Crystal record: Cs3KI4 (Cmmm)

This crystal was built from Rb3InI4 (Cmmm) by replacing In by K, then replacing Rb by Cs.

Our DFT code relaxed the cell in r2SCAN, with our DFT code's soft PAW datasets, plane waves to 500 eV, Gaussian smearing of 0.02 eV. A copy was also relaxed with the hybrid HSE06 (VASP) and PBEsol (our DFT code).

Computing times, on virtual CPUs of a shared AMD EPYC server
Method | k-points | One run
r2SCAN (our DFT code) | 3×3×5 | 76 s on 1 CPU
PBEsol (our DFT code) | 3×3×5 | 33 s on 1 CPU
r2SCAN+D4 (our DFT code) | 3×3×5 | 38 s on 1 CPU
SOGGA11-X (VASP) | 2×2×3 | not given
HSE06 (VASP) | 2×2×3 | not given
One run is the wall time to compute the 8-atom cell from scratch, at fixed geometry with those k-points, plus any analysis of its bands, orbitals and charges, which differs between methods. Semilocal runs correct the energies, forces and stresses of SOGGA11-X (VASP) and HSE06 (VASP) for a coarse k-mesh, and a single run's time leaves them out.

Spin-orbit coupling is left out of the properties listed below, though the crystal holds I. The formation energy's elemental references include the I2 molecule. The HSE06 k-mesh is coarse, which can put its gap about 0.05 eV off.

data_Cs3KI4
_symmetry_space_group_name_H-M 'Cmmm'
_symmetry_Int_Tables_number 65
_cell_length_a 10.808
_cell_length_b 15.252
_cell_length_c 5.385
_cell_angle_alpha 90
_cell_angle_beta 90
_cell_angle_gamma 90
loop_
_atom_site_label
_atom_site_fract_x
_atom_site_fract_y
_atom_site_fract_z
Cs1 0 0 0
Cs2 0.25 0.25 0.5
K1 0 0.5 0
I1 0.2665 0 0.5
I2 0 0.2592 0

Property | Method and value
Band gap (eV) | r2SCAN gives 4.42, HSE06 gives 4.79, PBEsol gives 3.83
Formation energy (eV/atom) | r2SCAN gives −1.869, HSE06 gives −1.727, PBEsol gives −1.678
Volume per atom (Å³) | r2SCAN gives 55.48, HSE06 gives 56.30, PBEsol gives 52.63
Bulk modulus (GPa) | HSE06 gives 9, PBEsol gives 10

In r2SCAN the gap is direct; the valence edge is mainly I p; the conduction edge is mainly Cs s. Local-orbital LDA in the program SIESTA disagrees on the volume per atom, giving 47.28 Å³. SOGGA11-X typically makes a semiconductor's gap 1.6 eV too wide. The hybrid SOGGA11-X in the program VASP disagrees on the band gap, giving 6.04 eV.

At 0 K, r2SCAN finds a vibration that is very soft or unstable, though WC in the program GPAW finds no imaginary vibration at the zone centre.